Relaxed structures: Hf2GaN

Films of Hf2GaN with (11-20) faces were cut to different thicknesses. Each has the bulk's composition, and bare surfaces. Indices refer to the conventional cell of the ordered crystal (R3m). The in-plane lattice was held at the bulk's, and all atoms relaxed.

The (11-20) surface of Hf2GaN (R3m), 4.8 Å film, relaxed in r2SCAN:
12
Lattice="7.2319 -0.0021 0 -1.4078 5.3474 0 0 0 16.1728" pbc="T T F"
Hf 2.121 1.307 6.526
Hf -0.577 2.752 6.516
N 0.027 4.729 6.63
Ga 4.813 0.642 6.69
N 0.712 2.043 8.086
Ga 4.166 2.887 8.086
Hf 1.593 4.185 8.086
Hf 5.741 5.288 8.086
Ga 4.813 0.642 9.482
N 0.027 4.729 9.543
Hf 2.121 1.307 9.646
Hf -0.577 2.752 9.657

The (11-20) surface of Hf2GaN (R3m), 4.8 Å film, relaxed in PBEsol:
12
Lattice="7.1953 0.0002 0 -1.399 5.3141 0 0 0 16.1728" pbc="T T F"
Hf 2.115 1.312 6.542
Hf -0.592 2.735 6.549
N 0.034 4.705 6.619
Ga 4.793 0.609 6.699
N 0.729 2.032 8.086
Ga 4.136 2.893 8.086
Hf 1.571 4.153 8.086
Hf 5.729 5.263 8.086
Ga 4.793 0.609 9.474
Hf 2.115 1.312 9.631
Hf -0.592 2.735 9.624
N 0.034 4.705 9.554

The (11-20) surface of Hf2GaN (R3m), 6.3 Å film, relaxed in r2SCAN:
16
Lattice="7.2319 -0.0021 0 -1.4078 5.3474 0 0 0 17.7592" pbc="T T F"
Hf 2.13 1.237 6.477
Hf -0.571 2.69 6.49
N 0.119 4.622 6.631
Ga 4.008 3.326 7.026
Ga 4.662 0.919 7.806
N 0.828 1.946 8.043
Hf 1.577 4.041 8.113
Hf 5.843 5.175 8.13
Hf 2.281 1.367 9.647
Hf 6.547 2.501 9.629
N 0.124 4.62 9.716
Ga 3.958 3.592 9.953
Ga 4.711 0.653 10.733
N 0.823 1.948 11.128
Hf 0.133 0.016 11.269
Hf 1.426 3.911 11.282

The (11-20) surface of Hf2GaN (R3m), 6.3 Å film, relaxed in PBEsol:
16
Lattice="7.1953 0.0002 0 -1.399 5.3141 0 0 0 17.7592" pbc="T T F"
Hf 2.134 1.232 6.511
Hf -0.573 2.662 6.511
N 0.118 4.59 6.623
Ga 3.987 3.327 7.036
Ga 4.642 0.911 7.819
N 0.814 1.933 8.047
Hf 1.558 4.012 8.121
Hf 5.829 5.147 8.137
Hf 2.258 1.355 9.638
Hf 6.528 2.49 9.622
N 0.114 4.59 9.712
Ga 3.943 3.568 9.94
Ga 4.687 0.67 10.723
N 0.817 1.933 11.137
Hf 0.127 0.005 11.248
Hf 1.434 3.889 11.248

The (11-20) surface of Hf2GaN (R3m), 7.9 Å film, relaxed in r2SCAN:
20
Lattice="7.2319 -0.0021 0 -1.4078 5.3474 0 0 0 19.3456" pbc="T T F"
Hf 2.132 1.35 6.504
Hf -0.601 2.775 6.471
N 0.047 4.738 6.6
Ga 4.78 0.664 6.97
Ga 4.122 3.101 7.782
N 0.718 2.062 8.063
Hf 1.526 4.154 8.071
Hf 5.823 5.322 8.063
Ga 4.929 0.021 9.673
Hf 2.282 1.5 9.673
Hf 6.482 2.629 9.673
N 0.019 4.731 9.673
N 0.718 2.062 11.282
Hf 1.526 4.154 11.275
Hf 5.823 5.322 11.283
Ga 4.122 3.101 11.564
Ga 4.78 0.664 12.375
N 0.047 4.738 12.745
Hf 2.132 1.35 12.841
Hf -0.601 2.775 12.875

The (11-20) surface of Hf2GaN (R3m), 7.9 Å film, relaxed in PBEsol:
20
Lattice="7.1953 0.0002 0 -1.399 5.3141 0 0 0 19.3456" pbc="T T F"
Hf 2.127 1.346 6.525
Hf -0.608 2.757 6.509
N 0.043 4.715 6.605
Ga 4.773 0.607 6.9
Ga 4.111 3.05 7.874
N 0.725 2.054 8.067
Hf 1.516 4.134 8.082
Hf 5.794 5.296 8.077
Ga 4.868 0.133 9.673
Hf 2.243 1.493 9.673
Hf 6.469 2.626 9.673
N 0.026 4.707 9.673
N 0.725 2.054 11.278
Hf 1.516 4.134 11.264
Hf 5.794 5.296 11.268
Ga 4.111 3.05 11.471
Ga 4.773 0.607 12.446
N 0.043 4.715 12.741
Hf 2.127 1.346 12.821
Hf -0.608 2.757 12.837

The (11-20) surface of Hf2GaN (R3m), 9.5 Å film, relaxed in r2SCAN:
24
Lattice="7.2319 -0.0021 0 -1.4078 5.3474 0 0 0 20.932" pbc="T T F"
Hf 2.141 1.331 6.497
Hf -0.597 2.772 6.473
N 0.037 4.735 6.61
Ga 4.8 0.632 6.899
Ga 4.128 3.061 7.839
N 0.729 2.068 8.032
Hf 1.545 4.181 8.078
Hf 5.8 5.317 8.067
Hf 2.225 1.495 9.631
Hf 6.533 2.644 9.634
N 0.013 4.733 9.683
Ga 4.86 0.289 9.811
Ga 4.156 2.963 11.121
N 0.717 2.059 11.249
Hf 1.521 4.169 11.301
Hf 5.829 5.318 11.298
Hf 2.249 1.508 12.854
Hf 6.504 2.643 12.865
N 0.025 4.741 12.9
Ga 4.831 0.387 13.093
Ga 4.096 3.306 14.033
N 0.741 2.061 14.322
Hf 1.437 4.005 14.435
Hf 0.107 0.098 14.459

The (11-20) surface of Hf2GaN (R3m), 9.5 Å film, relaxed in PBEsol:
24
Lattice="7.1953 0.0002 0 -1.399 5.3141 0 0 0 20.932" pbc="T T F"
Hf 2.131 1.333 6.522
Hf -0.607 2.752 6.516
N 0.038 4.711 6.618
Ga 4.776 0.61 6.904
Ga 4.105 3.041 7.881
N 0.737 2.06 8.046
Hf 1.528 4.153 8.092
Hf 5.779 5.292 8.087
Hf 2.207 1.488 9.636
Hf -0.69 2.632 9.639
N 0.025 4.707 9.686
Ga 4.834 0.284 9.804
Ga 4.135 2.941 11.128
N 0.725 2.049 11.246
Hf 1.508 4.145 11.296
Hf -1.39 5.289 11.294
Hf 2.227 1.496 12.84
Hf 6.478 2.635 12.845
N 0.038 4.717 12.886
Ga 4.805 0.384 13.051
Ga 4.077 3.267 14.028
N 0.738 2.054 14.314
Hf 0.092 0.095 14.416
Hf 1.432 3.99 14.41
